Relaxed structures: Ge3Si4

One point defect at a time was put into Ge3Si4: Si vacancy (site 2 of 8); Ge-on-Si antisite (site 4 of 8); Si-on-Ge antisite (site 1 of 6). The perfect cell has 28 atoms. Its lattice was held, and the atoms relaxed.

Ge3Si4 (P1), relaxed in r2SCAN (VASP):
28
Lattice="6.4816 1.9558 0.001 0 7.8233 0 -1.1767 -3.9116 11.6639" pbc="T T T"
Si 4.091 1.956 0.412
Si 4.091 5.868 0.412
Si 1.776 1.956 0.812
Si 1.776 5.868 0.812
Ge 1.197 0 2.077
Ge 1.197 3.912 2.077
Ge 5.258 1.957 2.508
Ge 5.258 5.868 2.508
Si 4.677 3.912 3.765
Si 4.677 7.824 3.765
Si 2.364 0.001 4.183
Si 2.364 3.912 4.183
Si 1.784 1.956 5.383
Si 1.784 5.868 5.383
Ge -0.578 1.956 5.83
Ge -0.578 5.867 5.83
Si 5.318 1.955 7.088
Si 5.318 5.867 7.088
Ge 2.954 1.955 7.485
Ge 2.954 5.867 7.485
Si 2.368 -0.001 8.741
Si 2.368 3.911 8.741
Ge 0.011 0 9.179
Ge 0.011 3.911 9.179
Si -0.573 -1.956 10.441
Si -0.573 1.955 10.441
Ge 3.539 0.001 10.835
Ge 3.539 3.912 10.835

Ge3Si4 (P1), relaxed in PBE (GPAW):
28
Lattice="6.555 1.9785 0.0014 0 7.9139 0 -1.1893 -3.957 11.7974" pbc="T T T"
Si 4.13 1.978 0.417
Si 4.13 5.935 0.417
Si 1.798 1.979 0.819
Si 1.798 5.936 0.819
Ge 1.212 0 2.101
Ge 1.212 3.957 2.101
Ge 5.312 1.979 2.537
Ge 5.312 5.936 2.537
Si 4.723 3.957 3.811
Si 4.723 7.914 3.811
Si 2.393 0 4.233
Si 2.393 3.957 4.233
Si 1.809 1.978 5.436
Si 1.809 5.935 5.436
Ge -0.581 1.979 5.895
Ge -0.581 5.936 5.895
Si 5.382 1.978 7.17
Si 5.382 5.935 7.17
Ge 2.989 1.978 7.567
Ge 2.989 5.935 7.567
Si 2.397 0 8.84
Si 2.397 3.957 8.84
Ge 0.013 0.001 9.287
Ge 0.013 3.958 9.287
Si -0.576 -1.979 10.567
Si -0.576 1.978 10.567
Ge 3.579 0 10.961
Ge 3.579 3.957 10.961

A neutral Si vacancy (site 2 of 8) in Ge3Si4 (P1), 28-atom cell, relaxed in r2SCAN (VASP):
27
Lattice="6.4816 1.9558 0.001 0 7.8233 0 -1.1767 -3.9116 11.6639" pbc="T T T"
Si 4.099 1.952 0.421
Si 4.086 5.874 0.403
Si 1.777 1.933 0.787
Si 1.761 5.888 0.776
Ge 1.181 3.91 2.043
Ge 1.196 -0.002 2.089
Ge 5.243 5.867 2.523
Ge 5.258 1.944 2.56
Si 4.665 3.921 3.82
Si 4.683 7.799 3.848
Si 2.341 -0.01 4.213
Si 2.339 3.913 4.182
Si 1.746 1.963 5.401
Si 1.776 5.852 5.43
Ge 5.864 3.926 5.927
Ge 5.87 7.756 5.989
Si 5.301 1.95 7.127
Ge 3.165 5.886 7.416
Ge 2.942 1.96 7.497
Si 2.398 -0.034 8.71
Si 2.396 3.972 8.663
Ge -0.015 3.945 8.991
Ge 0.027 -0.004 9.186
Si -0.58 -1.983 10.389
Si -0.568 2.004 10.359
Ge 3.539 -0.001 10.828
Ge 3.524 3.919 10.809

A neutral Si vacancy (site 2 of 8) in Ge3Si4 (P1), 28-atom cell, relaxed in PBE (GPAW):
27
Lattice="6.555 1.9785 0.0014 0 7.9139 0 -1.1893 -3.957 11.7974" pbc="T T T"
Si 4.138 1.975 0.427
Si 4.123 5.946 0.406
Si 1.798 1.956 0.793
Si 1.78 5.956 0.777
Ge 1.212 -0.004 2.114
Ge 1.193 3.957 2.067
Ge 5.312 1.961 2.594
Ge 5.292 5.937 2.554
Si 4.708 3.965 3.863
Si 4.73 7.887 3.907
Si 2.366 3.96 4.234
Si 2.365 -0.015 4.271
Si 1.773 1.987 5.461
Si 1.809 5.916 5.5
Ge 5.93 3.982 5.992
Ge 5.942 7.82 6.074
Si 5.366 1.97 7.212
Ge 3.256 5.948 7.496
Ge 2.977 1.986 7.591
Si 2.43 -0.044 8.806
Si 2.412 4.028 8.76
Ge -0.049 4.002 9.041
Ge 0.03 -0.001 9.302
Si -0.581 -2.012 10.513
Si -0.569 2.043 10.477
Ge 3.562 3.968 10.929
Ge 3.58 0.001 10.955

A neutral Ge-on-Si antisite (site 4 of 8) in Ge3Si4 (P1), 28-atom cell, relaxed in r2SCAN (VASP):
28
Lattice="6.4816 1.9558 0.001 0 7.8233 0 -1.1767 -3.9116 11.6639" pbc="T T T"
Si 4.093 1.957 0.414
Si 4.129 5.867 0.405
Si 1.778 1.957 0.813
Ge 1.778 5.869 0.809
Ge 1.187 0.028 2.099
Ge 1.193 3.885 2.102
Ge 5.252 1.962 2.511
Ge 5.259 5.864 2.513
Si 4.67 3.912 3.771
Si 4.675 7.824 3.76
Si 2.365 0.005 4.192
Si 2.363 3.908 4.198
Si 1.784 1.954 5.396
Si 1.78 5.869 5.384
Ge -0.579 1.954 5.831
Ge -0.582 5.868 5.821
Si 5.317 1.951 7.083
Si 5.315 5.87 7.079
Ge 2.956 1.954 7.492
Ge 2.953 5.868 7.484
Si 2.369 -0.002 8.743
Si 2.367 3.912 8.738
Ge 0.011 -0.005 9.17
Ge 0.012 3.916 9.164
Si -0.569 -1.96 10.438
Si -0.586 1.958 10.404
Ge 3.547 -0.005 10.832
Ge 3.539 3.917 10.828

A neutral Ge-on-Si antisite (site 4 of 8) in Ge3Si4 (P1), 28-atom cell, relaxed in PBE (GPAW):
28
Lattice="6.555 1.9785 0.0014 0 7.9139 0 -1.1893 -3.957 11.7974" pbc="T T T"
Si 4.132 1.979 0.419
Si 4.176 5.934 0.409
Si 1.8 1.979 0.82
Ge 1.799 5.936 0.819
Ge 1.201 0.03 2.125
Ge 1.208 3.927 2.129
Ge 5.304 1.985 2.542
Ge 5.314 5.93 2.545
Si 4.714 3.956 3.819
Si 4.72 7.914 3.806
Si 2.393 0.005 4.243
Si 2.391 3.952 4.251
Si 1.804 5.937 5.438
Si 1.809 1.976 5.452
Ge -0.583 1.978 5.897
Ge -0.586 5.937 5.885
Si 5.38 1.973 7.164
Si 5.378 5.94 7.16
Ge 2.991 1.977 7.575
Ge 2.988 5.937 7.565
Si 2.398 -0.002 8.842
Si 2.396 3.958 8.836
Ge 0.012 -0.006 9.277
Ge 0.014 3.964 9.27
Si -0.592 1.982 10.523
Si -0.571 -1.983 10.564
Ge 3.588 -0.007 10.957
Ge 3.579 3.964 10.952

A neutral Si-on-Ge antisite (site 1 of 6) in Ge3Si4 (P1), 28-atom cell, relaxed in r2SCAN (VASP):
28
Lattice="6.4816 1.9558 0.001 0 7.8233 0 -1.1767 -3.9116 11.6639" pbc="T T T"
Si 4.087 1.959 0.414
Si 4.103 5.865 0.448
Si 1.77 1.962 0.815
Si 1.776 5.862 0.82
Ge 1.195 -0.001 2.076
Ge 1.159 3.912 2.086
Ge 5.257 1.957 2.506
Si 5.259 5.868 2.507
Si 4.68 3.938 3.742
Si 4.685 7.798 3.746
Si 2.37 -0.004 4.179
Si 2.363 3.917 4.176
Si 1.792 1.957 5.376
Si 1.785 5.867 5.387
Ge -0.576 1.96 5.815
Ge -0.579 5.862 5.822
Si 5.318 1.957 7.074
Si 5.322 5.865 7.087
Ge 2.955 1.956 7.483
Ge 2.957 5.866 7.492
Si 2.37 0.003 8.745
Si 2.371 3.907 8.749
Ge 0.01 0.001 9.172
Ge 0.012 3.91 9.181
Si -0.574 -1.955 10.439
Si -0.572 1.954 10.444
Ge 3.539 0.006 10.843
Ge 3.538 3.907 10.848

A neutral Si-on-Ge antisite (site 1 of 6) in Ge3Si4 (P1), 28-atom cell, relaxed in PBE (GPAW):
28
Lattice="6.555 1.9785 0.0014 0 7.9139 0 -1.1893 -3.957 11.7974" pbc="T T T"
Si 4.125 1.982 0.42
Si 4.144 5.931 0.462
Si 1.79 1.986 0.823
Si 1.798 5.929 0.828
Ge 1.21 -0.001 2.099
Ge 1.166 3.957 2.111
Ge 5.311 1.979 2.536
Si 5.308 5.935 2.539
Si 4.726 3.988 3.783
Si 4.732 7.883 3.787
Si 2.401 -0.006 4.228
Si 2.392 3.964 4.225
Si 1.818 1.979 5.428
Si 1.811 5.935 5.441
Ge -0.579 1.985 5.877
Ge -0.582 5.93 5.885
Si 5.383 1.98 7.153
Si 5.387 5.933 7.169
Ge 2.991 1.98 7.564
Ge 2.994 5.934 7.576
Si 2.4 0.005 8.845
Si 2.402 3.952 8.85
Ge 0.011 0.002 9.279
Ge 0.015 3.956 9.29
Si -0.577 -1.977 10.565
Si -0.574 1.976 10.571
Ge 3.58 0.006 10.971
Ge 3.578 3.951 10.978
